Relaxed structures from a DFT study of interstitial C in TiO2 (I41/amd)

They can include metastable forms and reference structures, such as a clean host or a free molecule. Learned potentials proposed many of the starting structures, and made any amorphous part.

A periodic cell (CO48Ti24, charge +2), relaxed in r2SCAN:
73
Lattice="0 0 9.58 -7.5551 7.5551 0 -9.4438 -1.8888 4.79" pbc="T T T"
Ti -3.762 2.843 1.239
Ti -7.53 6.453 1.19
O -5.654 2.818 1.622
O -9.412 6.666 1.573
O -7.581 2.756 3.203
O -3.821 2.767 3.228
O -11.328 6.643 3.18
O -7.54 6.62 3.151
Ti -9.457 2.998 3.52
Ti -9.431 6.683 3.531
Ti -5.646 -0.965 3.594
Ti -5.703 2.776 3.615
O -9.43 0.696 3.897
O -9.428 4.785 3.885
O -5.746 0.904 4.029
O -1.915 0.964 3.989
O -13.167 4.709 4.009
O -5.697 4.673 3.992
C -9.437 0.281 5.112
O -9.424 -0.986 5.312
O -9.465 3.005 5.473
O -9.467 6.631 5.53
O -5.763 -0.949 5.594
O -13.238 2.822 5.598
O -5.669 2.797 5.596
Ti -5.723 0.918 6.03
Ti -1.986 0.963 5.972
Ti -13.218 4.72 5.982
Ti -5.643 4.671 5.997
Ti -9.46 4.849 5.998
O -3.828 0.907 6.385
O -15.121 4.705 6.366
O -7.548 4.728 6.4
O -11.34 4.794 6.395
O -11.303 1.108 6.559
O -7.608 1.07 6.56
Ti -9.456 1.587 6.603
O -1.884 0.867 7.908
O -9.458 4.563 7.932
O -5.637 0.907 8.025
O -5.657 4.649 7.985
O -13.226 4.68 7.967
Ti -7.536 4.572 8.341
Ti -3.762 0.948 8.404
O -9.45 0.996 8.37
Ti -15.104 4.636 8.367
Ti -11.356 4.727 8.392
Ti -7.482 0.837 8.511
Ti -11.445 0.95 8.516
O -7.603 6.447 8.748
O -7.496 -1.007 8.779
O -11.402 2.847 8.835
O -7.503 2.775 8.845
O -3.712 2.82 8.814
O -11.3 6.601 8.794
O -15.068 4.653 10.348
O -3.725 0.958 10.381
O -11.297 4.734 10.393
O -7.561 4.665 10.416
O -11.408 0.939 10.46
O -7.505 0.875 10.457
Ti -7.46 -1.044 10.745
Ti -7.532 2.749 10.812
Ti -11.344 2.871 10.797
Ti -11.299 6.624 10.768
O -9.44 -1.074 11.007
O -5.627 -0.965 11.175
O -13.216 2.849 11.211
O -9.442 2.825 11.167
O -7.554 -1.105 12.703
Ti -9.434 -1.307 12.831
O -11.318 2.798 12.787
Ti -13.214 2.81 13.194

A periodic cell (CO48Ti24, charge +4), relaxed in r2SCAN:
73
Lattice="0 0 9.58 -7.5551 7.5551 0 -9.4438 -1.8888 4.79" pbc="T T T"
Ti -3.802 2.853 1.129
Ti -7.54 6.391 1.064
O -5.673 2.771 1.546
O -9.386 6.53 1.642
O -7.584 2.7 3.134
O -3.845 3.025 3.162
O -11.384 6.495 3.167
O -7.563 7.351 3.259
Ti -9.463 2.958 3.507
Ti -5.731 -0.944 3.587
Ti -5.748 2.853 3.551
Ti -9.645 6.647 3.559
O -5.877 4.744 3.948
O -9.292 4.776 3.919
O -5.619 0.944 3.97
O -2.234 0.975 3.961
O -13.258 4.717 3.979
O -9.469 0.846 4.072
O -13.225 2.831 5.535
O -5.673 2.841 5.517
O -9.475 2.931 5.528
O -9.413 6.651 5.516
O -5.779 -0.943 5.571
Ti -5.676 0.955 5.907
Ti -2 0.992 5.908
Ti -9.466 1.163 5.862
Ti -13.2 4.7 5.921
Ti -5.67 4.704 5.951
Ti -9.431 4.843 5.959
O -9.437 -0.946 6.167
O -11.328 4.785 6.339
O -3.817 0.915 6.371
O -7.611 1.024 6.427
O -7.553 4.712 6.372
O -11.291 1.02 6.451
O -15.156 4.65 6.456
C -9.444 -0.948 7.446
O -1.895 0.926 7.912
O -5.679 4.685 7.95
O -9.42 4.842 7.928
O -9.445 0.217 8.043
O -5.623 1.051 7.957
O -13.154 4.529 7.954
Ti -7.367 0.905 8.343
Ti -7.539 4.602 8.299
Ti -11.254 4.705 8.347
Ti -3.723 0.945 8.382
Ti -11.54 0.99 8.367
Ti -14.901 4.676 8.367
O -7.212 -0.975 8.749
O -11.119 2.813 8.738
O -7.701 2.781 8.707
O -3.736 2.838 8.767
O -11.378 6.611 8.762
O -7.528 6.712 8.855
O -7.602 0.901 10.303
O -11.354 0.956 10.345
O -7.521 4.625 10.318
O -15.096 4.707 10.346
O -11.339 4.713 10.312
O -3.669 0.939 10.362
Ti -7.452 -0.996 10.696
Ti -7.567 2.708 10.737
Ti -11.329 2.846 10.738
Ti -11.327 6.598 10.699
O -9.447 -0.937 11.076
O -13.224 2.836 11.14
O -5.631 -0.904 11.158
O -9.446 2.862 11.157
O -7.557 -0.943 12.701
O -11.32 2.858 12.736
Ti -9.449 -0.937 12.894
Ti -13.22 2.834 13.118

A periodic cell (CO48Ti24), relaxed in r2SCAN:
73
Lattice="0 0 9.58 -7.5551 7.5551 0 -9.4438 -1.8888 4.79" pbc="T T T"
Ti -3.711 2.832 1.181
Ti -7.72 6.513 1.21
O -5.587 2.62 1.635
O -9.579 6.9 1.687
O -7.559 2.698 3.143
O -3.755 2.886 3.203
O -11.398 6.559 3.208
O -7.628 6.577 3.186
Ti -5.701 -0.951 3.603
Ti -5.621 2.83 3.628
Ti -9.515 6.675 3.607
Ti -9.394 2.893 3.662
O -9.444 0.923 3.967
O -5.644 0.924 4.014
O -1.934 1 4.035
O -13.23 4.69 3.978
O -5.751 4.689 3.969
O -9.44 4.764 3.976
O -9.452 2.845 5.531
O -9.516 -0.96 5.574
O -5.7 -0.958 5.584
O -13.308 2.806 5.556
O -5.689 2.818 5.577
O -9.512 6.646 5.595
Ti -9.449 0.881 5.929
Ti -5.663 0.908 5.984
Ti -1.875 0.996 5.999
Ti -13.325 4.695 5.97
Ti -5.786 4.688 6.01
Ti -9.534 4.777 5.969
O -11.403 4.719 6.331
O -7.569 0.932 6.37
O -11.325 0.972 6.389
O -3.778 1.021 6.374
O -7.601 4.709 6.402
O -15.158 4.767 6.391
O -9.452 0.924 7.942
O -13.274 4.676 7.948
O -9.549 4.706 7.866
O -5.647 4.65 7.95
O -5.676 0.902 7.962
O -1.896 0.917 7.976
Ti -7.584 0.897 8.333
Ti -15.174 4.696 8.324
Ti -11.393 4.757 8.332
Ti -11.301 0.996 8.407
Ti -3.787 0.951 8.356
Ti -7.669 4.67 8.447
O -7.577 -0.993 8.787
O -7.503 2.736 8.818
O -3.696 2.843 8.763
O -11.325 2.871 8.774
O -11.349 6.625 8.76
O -7.55 6.552 8.811
O -3.817 0.968 10.315
C -8.582 4.614 10.342
O -11.435 4.785 10.338
O -7.698 0.844 10.378
O -11.167 1.012 10.391
O -15.11 4.666 10.363
O -7.156 4.588 10.538
Ti -11.42 2.926 10.75
Ti -7.585 -1.063 10.786
Ti -7.359 2.587 10.786
Ti -11.388 6.66 10.774
O -9.204 3.532 10.972
O -13.212 2.825 11.136
O -9.46 -1.027 11.193
O -5.715 -0.877 11.193
O -11.213 2.824 12.639
O -7.583 -1.003 12.777
Ti -13.26 2.823 13.137
Ti -9.462 -0.987 13.197

A periodic cell (CO48Ti24, charge +1, atomic moments summing to 0.8 μB), relaxed in r2SCAN:
73
Lattice="0 0 9.58 -7.5551 7.5551 0 -9.4438 -1.8888 4.79" pbc="T T T"
Ti -3.695 2.828 1.172
Ti -7.705 6.603 1.192
O -5.582 2.631 1.627
O -9.557 6.865 1.673
O -7.579 2.686 3.144
O -3.757 2.888 3.202
O -11.387 6.559 3.196
O -7.624 6.598 3.176
Ti -5.692 -0.951 3.602
Ti -5.608 2.828 3.634
Ti -9.507 6.676 3.611
Ti -9.409 2.877 3.695
O -9.45 0.919 3.977
O -5.643 0.926 4.012
O -1.929 0.998 4.031
O -13.225 4.693 3.976
O -5.762 4.688 3.973
O -9.427 4.754 3.977
O -9.463 2.837 5.548
O -9.483 -0.96 5.575
O -5.708 -0.957 5.582
O -13.297 2.807 5.555
O -5.686 2.818 5.577
O -9.507 6.646 5.594
Ti -9.44 0.897 5.949
Ti -5.655 0.904 5.985
Ti -1.877 1.005 5.998
Ti -13.321 4.696 5.962
Ti -5.76 4.686 5.99
Ti -9.541 4.796 5.97
O -11.402 4.736 6.33
O -7.566 0.946 6.377
O -11.319 0.953 6.395
O -3.776 1.015 6.373
O -7.595 4.718 6.411
O -15.169 4.756 6.377
O -9.445 0.943 7.947
O -13.276 4.666 7.938
O -9.537 4.678 7.87
O -5.674 0.918 7.966
O -1.892 0.918 7.973
O -5.655 4.661 7.955
Ti -7.575 0.911 8.336
Ti -15.174 4.703 8.32
Ti -11.4 4.756 8.332
Ti -3.782 0.949 8.356
Ti -11.302 0.996 8.41
Ti -7.649 4.682 8.382
O -7.565 -0.986 8.775
O -3.689 2.845 8.764
O -11.34 2.868 8.774
O -7.551 6.544 8.819
O -11.347 6.623 8.755
O -7.492 2.772 8.855
O -3.805 0.963 10.316
O -11.449 4.785 10.334
O -7.717 0.831 10.373
O -11.172 1.012 10.393
C -8.626 4.57 10.378
O -15.107 4.665 10.35
O -7.281 4.576 10.638
Ti -11.435 2.922 10.746
Ti -7.578 -1.073 10.78
Ti -7.339 2.54 10.822
Ti -11.394 6.654 10.769
O -9.238 3.5 10.906
O -13.225 2.822 11.14
O -9.457 -1.033 11.192
O -5.712 -0.868 11.186
O -11.209 2.834 12.634
O -7.577 -1.006 12.769
Ti -13.265 2.824 13.146
Ti -9.453 -0.973 13.172

A periodic cell (CO48Ti24, charge +3, atomic moments summing to 0.8 μB), relaxed in r2SCAN:
73
Lattice="0 0 9.58 -7.5551 7.5551 0 -9.4438 -1.8888 4.79" pbc="T T T"
Ti -3.78 2.839 1.22
Ti -7.533 6.383 1.22
O -5.65 2.814 1.612
O -9.411 6.681 1.572
O -7.579 2.754 3.197
O -3.807 2.764 3.201
O -7.542 6.579 3.159
O -11.326 6.666 3.176
Ti -9.458 3.048 3.517
Ti -9.433 6.707 3.529
Ti -5.64 -0.967 3.591
Ti -5.706 2.779 3.609
O -9.439 4.809 3.888
O -9.416 0.752 3.952
O -5.732 0.907 4.021
O -1.856 0.982 3.989
O -13.172 4.711 4.003
O -5.677 4.664 3.995
C -9.414 0.228 5.086
O -9.406 -0.966 5.403
O -9.451 3.015 5.478
O -9.498 6.644 5.529
O -5.777 -0.951 5.584
O -13.196 2.817 5.602
O -5.701 2.792 5.599
Ti -5.718 0.909 6.01
Ti -1.995 0.964 5.971
Ti -13.216 4.716 5.979
Ti -5.64 4.666 6
Ti -9.462 4.864 6.003
O -3.832 0.903 6.376
O -15.122 4.678 6.363
O -11.34 4.803 6.396
O -7.547 4.756 6.404
O -11.229 1.047 6.523
O -7.682 1.008 6.519
Ti -9.459 1.645 6.667
O -1.87 0.925 7.92
O -9.457 4.525 7.927
O -5.658 0.894 7.995
O -13.23 4.709 7.963
O -5.655 4.672 7.988
Ti -7.53 4.562 8.336
Ti -3.767 0.947 8.398
O -9.451 1.139 8.417
Ti -15.098 4.626 8.363
Ti -11.359 4.73 8.388
Ti -7.474 0.828 8.514
Ti -11.466 0.959 8.529
O -7.55 -1.009 8.776
O -7.454 2.769 8.832
O -3.741 2.819 8.805
O -11.444 2.854 8.826
O -7.618 6.452 8.777
O -11.284 6.608 8.785
O -15.044 4.647 10.346
O -7.511 0.856 10.444
O -3.731 0.955 10.367
O -7.576 4.632 10.419
O -11.288 4.736 10.39
O -11.411 0.941 10.451
Ti -7.45 -1.07 10.747
Ti -7.54 2.719 10.81
Ti -11.347 2.882 10.797
Ti -11.293 6.624 10.765
O -9.446 -1.143 11.014
O -5.631 -0.979 11.174
O -13.214 2.835 11.214
O -9.441 2.817 11.165
O -7.574 -1.067 12.717
Ti -9.436 -1.337 12.815
O -11.31 2.799 12.786
Ti -13.212 2.815 13.19

A periodic cell (CO48Ti24, charge +4), relaxed in r2SCAN:
73
Lattice="0 0 9.58 -7.5551 7.5551 0 -9.4438 -1.8888 4.79" pbc="T T T"
Ti -7.484 6.623 1.173
Ti -3.727 2.889 1.261
O -9.4 6.685 1.579
O -5.616 2.943 1.659
O -11.408 6.727 3.128
O -7.534 2.903 3.23
O -3.736 2.892 3.21
O -7.577 6.61 3.162
Ti -9.391 2.841 3.623
Ti -5.623 2.91 3.638
Ti -9.417 6.639 3.62
Ti -5.669 -0.879 3.803
O -9.408 0.974 4.017
O -1.87 0.966 4.023
O -9.518 4.746 3.992
O -5.622 4.782 4.023
O -5.658 1.028 4.063
O -13.164 4.777 4.082
O -9.377 -0.914 5.586
O -13.177 2.878 5.628
O -9.484 2.856 5.575
O -5.48 2.938 5.642
O -9.382 6.617 5.58
O -5.686 -0.881 5.66
Ti -1.921 0.9 6.017
Ti -9.394 0.958 6.016
Ti -5.656 1.102 6.032
Ti -9.429 4.713 5.962
Ti -5.81 4.821 5.982
Ti -13.237 4.794 6.067
O -11.299 0.936 6.418
O -3.756 0.915 6.442
O -7.521 1.069 6.413
O -7.567 4.641 6.399
O -15.09 4.74 6.409
O -11.306 4.783 6.424
O -5.558 4.734 7.906
O -1.855 0.911 8.021
O -9.413 0.976 8.009
O -5.632 0.971 8
O -13.206 4.759 8.033
O -9.393 4.763 7.999
Ti -11.271 4.756 8.285
Ti -11.298 0.955 8.374
Ti -7.515 0.969 8.405
Ti -3.77 0.977 8.387
Ti -7.522 4.726 8.43
Ti -15.145 4.772 8.394
O -7.539 -0.912 8.787
O -7.486 2.854 8.832
O -3.728 2.858 8.819
O -7.439 6.637 8.776
O -11.253 2.91 8.873
O -11.284 6.598 8.89
O -15.441 4.773 10.342
O -11.464 0.925 10.398
O -7.364 0.942 10.406
O -3.899 1.016 10.422
O -7.553 4.746 10.376
O -11.386 4.742 10.639
Ti -7.714 -0.909 10.771
Ti -3.59 -0.717 10.81
Ti -11.107 2.645 10.794
Ti -7.427 2.832 10.796
C -12.678 4.752 10.877
O -13.2 3.583 11.007
O -13.201 5.913 10.964
O -9.47 -0.77 11.199
O -9.358 2.756 11.173
O -7.446 -0.882 12.683
O -11.383 2.793 12.686
Ti -9.433 -0.9 13.214
Ti -13.19 2.861 13.338

A periodic cell (CO48Ti24, charge +2), relaxed in r2SCAN:
73
Lattice="0 0 9.58 -7.5551 7.5551 0 -9.4438 -1.8888 4.79" pbc="T T T"
O -3.272 1.035 1.036
Ti -4.096 3.119 1.108
Ti -7.563 6.595 1.207
O -5.787 2.707 1.574
O -9.433 6.459 1.634
C -2.327 1.644 1.68
O -3.803 2.943 3.06
O -7.599 2.891 3.176
O -11.324 6.637 3.197
O -7.568 6.586 3.2
Ti -5.651 -0.881 3.568
Ti -9.495 2.829 3.594
Ti -5.725 2.862 3.602
Ti -9.443 6.55 3.61
O -9.343 0.946 3.971
O -5.641 0.993 4.004
O -9.505 4.698 4.037
O -5.676 4.745 3.992
O -13.185 4.775 3.972
O -1.836 0.843 4.146
O -9.518 -0.949 5.591
O -5.662 -0.883 5.571
O -9.517 2.81 5.587
O -5.672 2.855 5.57
O -13.374 2.962 5.564
O -9.49 6.56 5.659
Ti -9.302 0.968 5.923
O -11.451 0.926 5.958
Ti -1.831 0.859 6.039
Ti -5.646 1.005 5.999
Ti -9.49 4.702 6.029
Ti -5.729 4.765 5.981
Ti -13.252 4.861 6.012
O -3.778 0.946 6.447
O -7.537 0.96 6.367
O -11.378 4.685 6.421
O -7.593 4.682 6.389
O -15.13 4.802 6.405
O -9.545 0.911 7.854
O -5.718 0.95 7.991
O -1.89 1.014 8.041
O -13.245 4.804 7.987
O -9.488 4.766 8.005
O -5.706 4.776 7.956
Ti -3.773 0.981 8.316
Ti -11.378 0.784 8.367
Ti -7.591 0.94 8.398
Ti -15.139 4.747 8.39
Ti -11.37 4.659 8.387
Ti -7.576 4.728 8.38
O -7.608 -0.926 8.796
O -11.355 2.816 8.77
O -7.649 2.832 8.769
O -3.974 2.838 8.817
O -7.573 6.614 8.798
O -11.359 6.721 8.914
O -11.406 0.89 10.328
O -7.669 0.949 10.351
O -15.107 4.747 10.384
O -11.411 4.679 10.394
O -7.51 4.708 10.36
Ti -11.391 2.725 10.732
Ti -7.54 -0.922 10.79
Ti -7.689 2.845 10.752
Ti -11.315 6.451 10.803
O -9.443 -0.969 11.214
O -5.643 -0.8 11.165
O -13.257 2.841 11.173
O -9.519 2.851 11.18
O -7.536 -0.951 12.764
O -11.383 2.73 12.768
Ti -13.244 2.938 13.103
Ti -9.428 -0.959 13.192

A periodic cell (CO48Ti24), relaxed in r2SCAN:
73
Lattice="0 0 9.58 -7.5551 7.5551 0 -9.4438 -1.8888 4.79" pbc="T T T"
Ti -3.817 2.841 1.14
Ti -7.586 6.646 1.179
O -5.687 2.725 1.543
O -9.464 6.636 1.594
O -3.763 2.937 3.122
C -7.584 3.251 3.187
O -11.36 6.611 3.179
O -7.591 6.585 3.168
Ti -5.694 -0.91 3.587
Ti -9.586 2.866 3.593
Ti -5.579 2.852 3.576
Ti -9.476 6.629 3.594
O -9.476 0.972 3.994
O -5.661 0.968 3.982
O -1.92 0.951 3.984
O -9.509 4.734 4.012
O -5.697 4.728 4.017
O -13.262 4.751 4.001
O -7.58 2.761 4.319
O -9.431 -0.935 5.561
O -5.753 -0.922 5.567
O -13.227 2.846 5.564
O -9.425 6.623 5.567
O -5.431 2.844 5.667
O -9.739 2.853 5.671
Ti -1.916 0.944 5.98
Ti -9.503 0.982 5.984
Ti -5.668 0.982 5.987
Ti -9.51 4.714 6
Ti -5.66 4.7 5.994
Ti -13.27 4.752 5.976
O -11.36 0.835 6.374
O -3.789 0.839 6.399
O -7.578 1.017 6.374
O -15.146 4.714 6.39
O -7.593 4.666 6.361
O -11.396 4.845 6.402
O -9.471 0.946 7.966
O -5.689 0.955 7.966
O -1.909 0.971 7.971
O -13.269 4.697 7.985
O -9.486 4.757 7.966
O -5.702 4.751 7.966
Ti -7.57 0.915 8.332
Ti -7.604 4.798 8.32
Ti -11.344 0.946 8.363
Ti -3.788 0.942 8.372
Ti -15.153 4.718 8.389
Ti -11.392 4.742 8.375
O -7.584 -0.943 8.748
O -7.592 2.856 8.719
O -3.811 2.852 8.748
O -7.585 6.646 8.748
O -11.324 2.845 8.759
O -11.379 6.617 8.784
O -11.461 0.945 10.343
O -3.786 0.938 10.342
O -7.569 0.953 10.325
O -7.591 4.743 10.315
O -15.181 4.744 10.361
O -11.318 4.731 10.356
Ti -7.59 2.861 10.593
Ti -11.351 2.836 10.73
Ti -7.578 -0.936 10.758
Ti -11.355 6.619 10.769
O -9.475 2.706 11.135
O -9.471 -0.881 11.167
O -5.691 -0.938 11.168
O -13.247 2.96 11.168
O -7.58 -0.907 12.739
O -11.407 2.872 12.715
Ti -9.462 -0.889 13.155
Ti -13.27 2.871 13.161

A periodic cell (CO48Ti24), relaxed in r2SCAN:
73
Lattice="0 0 9.58 -7.5551 7.5551 0 -9.4438 -1.8888 4.79" pbc="T T T"
Ti -3.793 2.805 1.236
Ti -7.547 6.614 1.281
O -5.654 2.752 1.646
O -9.451 6.478 1.655
O -7.558 2.816 3.213
O -3.777 2.801 3.239
O -11.339 6.593 3.217
O -7.548 6.586 3.253
Ti -5.656 -0.98 3.615
Ti -5.68 2.787 3.619
Ti -9.449 6.584 3.632
Ti -9.437 2.886 3.658
C -9.244 0.809 3.977
O -5.686 0.907 4.034
O -1.883 0.924 4.023
O -13.21 4.688 4.022
O -5.659 4.674 4.017
O -9.402 4.733 4.078
O -5.648 -0.976 5.605
O -13.225 2.801 5.618
O -5.686 2.789 5.611
O -9.553 6.586 5.62
O -9.53 -1.012 5.687
O -9.481 2.816 5.667
Ti -5.646 0.907 6.022
Ti -1.864 0.91 5.992
Ti -13.211 4.688 6.016
Ti -5.626 4.681 6.019
Ti -9.426 4.709 6.06
Ti -9.438 0.92 6.163
O -11.328 0.929 6.436
O -7.546 0.884 6.438
O -3.766 0.945 6.427
O -15.095 4.713 6.436
O -11.333 4.697 6.438
O -7.537 4.737 6.433
O -5.645 0.905 8.021
O -1.858 0.963 7.991
O -13.214 4.692 8.001
O -9.428 4.673 8.034
O -5.643 4.673 7.996
O -9.432 0.924 8.054
Ti -11.365 0.934 8.439
Ti -7.51 0.885 8.447
Ti -3.745 0.928 8.409
Ti -7.522 4.632 8.419
Ti -15.088 4.656 8.413
Ti -11.333 4.71 8.405
O -7.53 -0.988 8.81
O -11.327 2.815 8.818
O -7.526 2.781 8.816
O -3.761 2.806 8.834
O -11.277 6.598 8.805
O -7.543 6.501 8.878
O -11.258 0.927 10.402
O -7.619 0.898 10.409
O -3.736 0.913 10.401
O -14.988 4.657 10.385
O -11.471 4.72 10.379
O -7.422 4.671 10.405
Ti -7.542 -0.993 10.778
Ti -11.282 2.851 10.794
Ti -7.59 2.854 10.809
Ti -11.324 6.589 10.804
O -9.432 -1.262 11.11
O -9.444 3.127 11.099
O -5.663 -0.925 11.214
O -13.197 2.754 11.225
O -9.424 1.014 12.361
O -7.556 -1.001 12.775
O -11.309 2.798 12.806
Ti -9.43 -1.187 13.11
Ti -13.198 2.801 13.195

A periodic cell (CO48Ti24, atomic moments summing to 1.6 μB), relaxed in r2SCAN:
73
Lattice="0 0 9.58 -7.5551 7.5551 0 -9.4438 -1.8888 4.79" pbc="T T T"
Ti -3.766 2.799 1.241
Ti -7.545 6.535 1.291
O -5.659 2.754 1.648
O -9.448 6.527 1.647
O -7.561 2.835 3.214
O -3.774 2.802 3.236
O -11.34 6.608 3.216
O -7.549 6.59 3.236
Ti -5.674 -0.979 3.622
Ti -5.656 2.788 3.619
Ti -9.441 3.035 3.62
Ti -9.467 6.672 3.626
C -9.339 0.903 3.99
O -5.698 0.909 4.035
O -1.879 0.947 4.032
O -13.2 4.689 4.028
O -5.665 4.68 4.022
O -9.411 4.792 4.058
O -9.46 -1.04 5.612
O -5.646 -0.977 5.612
O -13.234 2.798 5.615
O -5.667 2.794 5.612
O -9.442 2.856 5.608
O -9.54 6.604 5.615
Ti -9.419 0.898 6.031
Ti -5.649 0.91 6.026
Ti -1.866 0.92 6.035
Ti -13.209 4.689 6.016
Ti -5.632 4.677 6.016
Ti -9.434 4.719 6.074
O -11.34 0.931 6.443
O -3.762 0.955 6.434
O -15.093 4.698 6.436
O -11.331 4.695 6.435
O -7.532 4.729 6.433
O -7.518 0.901 6.453
O -9.43 0.906 8.023
O -5.642 0.898 8.028
O -1.86 0.911 8.004
O -13.212 4.688 8.005
O -9.432 4.662 8.022
O -5.642 4.666 8.005
Ti -7.545 0.869 8.419
Ti -3.769 0.925 8.416
Ti -11.315 0.957 8.41
Ti -7.517 4.592 8.411
Ti -15.086 4.665 8.417
Ti -11.339 4.712 8.417
O -7.539 -0.994 8.824
O -11.32 2.816 8.821
O -7.537 2.766 8.822
O -3.734 2.806 8.827
O -7.578 6.472 8.847
O -11.289 6.589 8.81
O -11.256 0.931 10.408
O -7.606 0.891 10.411
O -3.756 0.912 10.401
O -15 4.659 10.389
O -11.438 4.715 10.386
O -7.436 4.661 10.405
Ti -7.566 -1.003 10.805
Ti -11.297 2.819 10.804
Ti -7.561 2.793 10.83
Ti -11.342 6.581 10.808
O -9.431 -1.257 11.149
O -9.438 3.096 11.145
O -5.671 -0.937 11.225
O -13.195 2.763 11.228
O -9.409 0.929 12.356
O -7.563 -1.04 12.8
O -11.305 2.829 12.801
Ti -9.44 -1.221 13.191
Ti -13.201 2.798 13.203

A periodic cell (CO96Ti48, charge +2), relaxed in r2SCAN:
145
Lattice="0 -7.5551 9.58 0 7.5551 9.58 -11.3326 -7.5551 0" pbc="T T T"
O -3.775 -2.822 0.795
Ti -7.588 -4.708 1.238
O -5.696 -4.711 1.6
O -1.871 -0.909 1.592
O -7.534 -4.784 3.222
O -3.783 -4.73 3.174
O -3.771 -0.962 3.179
O -0.008 -0.968 3.165
Ti -9.447 -8.53 3.594
Ti -5.647 -4.741 3.605
Ti -5.659 -0.966 3.592
Ti -1.899 -0.973 3.595
Ti -9.359 -4.791 3.744
O -9.436 -6.651 4.033
O -5.648 -6.633 4.003
O -5.657 -2.851 4
O -1.895 -2.85 3.989
O -1.912 0.901 4.035
O -9.461 -8.531 5.593
O -5.69 -4.738 5.582
O -1.886 -4.741 5.556
O -5.66 -0.964 5.578
O -1.88 -0.98 5.593
O -9.343 -4.743 5.669
O -2.001 2.807 5.671
Ti -9.432 -10.425 5.982
Ti -9.426 -6.666 6.027
Ti -5.688 -6.633 5.978
Ti -1.909 -2.866 5.98
Ti -9.406 -2.826 5.994
Ti -5.66 -2.85 5.986
Ti -5.654 0.921 5.975
Ti -1.917 0.89 6.028
O -7.549 -6.67 6.41
O -3.804 -6.606 6.377
O -3.773 -2.858 6.402
O -7.535 -2.812 6.405
O -0.005 -2.841 6.378
O -3.794 0.881 6.409
O -0.005 0.974 6.382
O -0.006 4.69 6.364
O -1.884 -6.663 7.889
O -9.467 -10.419 7.977
O -9.437 -6.598 7.986
O -5.653 -6.595 7.988
O -1.875 -2.865 7.977
O -9.437 -2.832 7.969
O -5.655 -2.846 7.988
O -5.689 0.96 7.988
O -1.904 0.96 7.986
O -1.906 4.716 7.969
Ti -0.005 -2.669 8.307
Ti -0.003 1.004 8.314
Ti -0.005 4.646 8.286
Ti -7.562 -10.396 8.396
Ti -7.534 -6.61 8.4
Ti -3.775 -6.596 8.387
Ti -7.542 -2.824 8.39
Ti -3.78 -2.835 8.396
Ti -3.805 0.947 8.399
Ti -7.566 0.957 8.385
O -0.002 -4.92 8.688
O -0.007 -0.875 8.699
O -0.011 6.508 8.748
O -7.568 -8.505 8.79
O -3.789 -8.485 8.793
O -7.55 -4.715 8.787
O -3.726 -4.722 8.812
O -7.551 -0.93 8.794
O -3.774 -0.947 8.791
O -3.794 2.84 8.788
O -0.003 2.844 8.786
C -0.004 -5.337 9.902
O -11.329 -14.157 10.095
O -0.005 -2.654 10.274
O -0.003 0.986 10.341
O -7.565 -10.387 10.382
O -7.54 -6.605 10.371
O -3.707 -6.588 10.379
O -7.566 -2.823 10.374
O -3.774 -2.831 10.383
O -7.636 0.967 10.38
O -3.802 0.952 10.371
O -0.006 4.713 10.388
Ti -7.546 -8.494 10.772
Ti -3.777 -8.486 10.77
Ti -7.538 -4.713 10.763
Ti -3.758 -4.708 10.813
Ti -7.565 -0.931 10.771
Ti -3.794 -0.937 10.774
Ti -0.006 -0.806 10.805
Ti -3.805 2.844 10.764
Ti -0.005 2.836 10.807
Ti -0.007 6.494 10.786
O -9.443 -8.459 11.179
O -5.657 -8.473 11.177
O -9.443 -4.715 11.169
O -5.647 -4.71 11.178
O -9.474 -0.913 11.171
O -5.686 -0.918 11.177
O -1.898 -0.902 11.18
O -1.9 2.839 11.17
O -9.496 -12.127 11.355
O -1.85 -4.578 11.355
Ti -0.009 -4.059 11.429
O -0.005 -1.021 12.743
O -7.545 -8.544 12.756
O -3.813 -4.785 12.801
O -7.561 -4.73 12.754
O -7.574 -0.959 12.758
O -3.797 -0.989 12.758
O -0.006 2.809 12.755
Ti -9.44 -4.734 13.14
Ti -1.906 2.823 13.141
Ti -9.415 -8.538 13.16
Ti -5.7 -4.736 13.186
O -0.008 -4.707 13.177
Ti -5.684 -0.964 13.171
Ti -1.926 -0.982 13.166
Ti -1.995 -4.793 13.326
O -9.42 -6.628 13.527
O -1.925 0.924 13.528
O -9.42 -10.403 13.598
O -5.696 -6.633 13.583
O -1.926 -2.853 13.599
O -9.45 -2.848 13.568
O -5.688 -2.849 13.58
O -9.4 -8.511 15.146
O -9.458 -4.738 15.135
O -1.937 -0.96 15.148
O -5.649 -4.736 15.162
O -5.685 -0.963 15.157
Ti -9.363 -6.615 15.483
Ti -1.979 0.941 15.487
Ti -5.681 -2.848 15.568
Ti -1.935 -2.828 15.574
O -0.004 0.827 15.769
O -7.538 -6.599 15.957
O -7.569 -2.859 15.982
O -3.807 -2.809 15.985
O -9.457 -6.67 17.468
O -5.687 -2.849 17.567
Ti -0.002 0.628 17.599
Ti -3.797 -2.824 17.97
O -7.62 -4.725 18.393
